Relaxed structures: ScAlO3

Hydrostatic pressure was applied to ScAlO3. The atoms and the lattice relaxed at each pressure.

ScAlO3 (C2/c), at 4 GPa, relaxed in r2SCAN:
{"group": "C2/c", "cell": {"a": 8.733, "b": 5.113, "c": 5.055, "beta": 124.98}, "sites": [["Al", "4d", 0.25, 0.25, 0.5], ["O", "4e", 0, 0.1511, 0.25], ["O", "8f", 0.2015, 0.4442, 0.1455], ["Sc", "4e", 0, 0.2453, 0.75]]}

ScAlO3 (C2/c), at 4 GPa, relaxed in PBE (doubtful: the result may have an error that comes from the set-up or the analysis):
{"group": "C2/c", "cell": {"a": 8.828, "b": 5.156, "c": 5.107, "beta": 125.18}, "sites": [["Al", "4d", 0.25, 0.25, 0.5], ["O", "4e", 0, 0.1493, 0.25], ["O", "8f", 0.2006, 0.4429, 0.1433], ["Sc", "4e", 0, 0.2448, 0.75]]}

ScAlO3 (C2/c), at 8 GPa, relaxed in r2SCAN:
{"group": "C2/c", "cell": {"a": 8.67, "b": 5.086, "c": 5.02, "beta": 124.79}, "sites": [["Al", "4d", 0.25, 0.25, 0.5], ["O", "4e", 0, 0.1513, 0.25], ["O", "8f", 0.2014, 0.4452, 0.1464], ["Sc", "4e", 0, 0.2459, 0.75]]}

ScAlO3 (C2/c), at 8 GPa, relaxed in PBE (doubtful: the result may have an error that comes from the set-up or the analysis):
{"group": "C2/c", "cell": {"a": 8.756, "b": 5.127, "c": 5.068, "beta": 124.95}, "sites": [["Al", "4d", 0.25, 0.25, 0.5], ["O", "4e", 0, 0.1496, 0.25], ["O", "8f", 0.2006, 0.4439, 0.1443], ["Sc", "4e", 0, 0.2456, 0.75]]}

ScAlO3 (C2/c), at 12 GPa, relaxed in r2SCAN:
{"group": "C2/c", "cell": {"a": 8.61, "b": 5.061, "c": 4.988, "beta": 124.61}, "sites": [["Al", "4d", 0.25, 0.25, 0.5], ["O", "4e", 0, 0.1514, 0.25], ["O", "8f", 0.2013, 0.4461, 0.1473], ["Sc", "4e", 0, 0.2467, 0.75]]}

ScAlO3 (C2/c), at 12 GPa, relaxed in PBE (doubtful: the result may have an error that comes from the set-up or the analysis):
{"group": "C2/c", "cell": {"a": 8.689, "b": 5.099, "c": 5.032, "beta": 124.74}, "sites": [["Al", "4d", 0.25, 0.25, 0.5], ["O", "4e", 0, 0.1498, 0.25], ["O", "8f", 0.2006, 0.4449, 0.1453], ["Sc", "4e", 0, 0.2463, 0.75]]}
